Relaxed structures: Ga2AlNP2

Films of Ga2AlNP2 with (100) faces were cut to different thicknesses. Each has the bulk's composition, and bare surfaces. Indices refer to the conventional cell of the ordered crystal (Imm2). On the tetragonal axes of the simpler crystal in which Al and Ga aren't told apart, (100) is of the type {100}. The in-plane lattice was held at the bulk's, and all atoms relaxed.

The (100) surface of Ga2AlNP2 (Imm2), 3.6 Å film, relaxed in PBEsol (VASP):
12
Lattice="3.6656 0 0 0 15.0174 0 0 0 14.8088" pbc="T T F"
P 0 5.915 5.296
Al 1.833 7.206 5.747
N 1.833 8.98 6.052
Ga 0 9.753 6.122
P 0 12.04 6.168
Ga 0 4.913 7.343
Ga 1.833 12.421 7.466
P 1.833 4.531 8.641
Ga 1.833 2.244 8.686
N 0 1.472 8.756
Al 0 14.714 9.062
P 1.833 13.424 9.512

The (100) surface of Ga2AlNP2 (Imm2), 5.4 Å film, relaxed in PBEsol (VASP):
18
Lattice="3.6656 0 0 0 15.0174 0 0 0 16.6176" pbc="T T F"
P 0 10.935 6.147
P 0 6.513 6.163
N 0 1.347 6.719
Ga 1.833 12.163 6.729
Ga 1.833 2.126 6.784
Al 1.833 7.69 6.845
Al 0 0.34 8.309
P 1.833 3.958 8.309
Ga 0 5.413 8.309
N 1.833 8.863 8.309
Ga 0 9.886 8.309
P 1.833 13.885 8.309
Ga 1.833 2.126 9.834
Al 1.833 7.69 9.772
N 0 1.347 9.898
Ga 1.833 12.163 9.888
P 0 6.513 10.455
P 0 10.935 10.471

The (100) surface of Ga2AlNP2 (Imm2), 7.2 Å film, relaxed in PBEsol (VASP):
24
Lattice="3.6656 0 0 0 15.0174 0 0 0 18.4264" pbc="T T F"
P 0 6.8 6.174
P 0 10.796 6.375
N 0 1.236 6.592
Ga 1.833 1.953 6.591
Ga 1.833 12.041 6.942
Al 1.833 7.802 7.133
Ga 0 5.26 7.929
P 1.833 3.835 7.954
Al 0 0.272 8.178
P 1.833 13.849 8.342
Ga 0 9.897 8.572
N 1.833 8.855 8.666
N 0 1.347 9.76
Ga 1.833 2.388 9.854
P 0 6.34 10.084
Al 1.833 7.781 10.248
P 0 11.344 10.472
Ga 1.833 12.768 10.497
Al 0 0.293 11.293
Ga 0 4.533 11.484
N 1.833 8.745 11.835
Ga 0 9.461 11.835
P 1.833 3.287 12.051
P 1.833 14.308 12.252
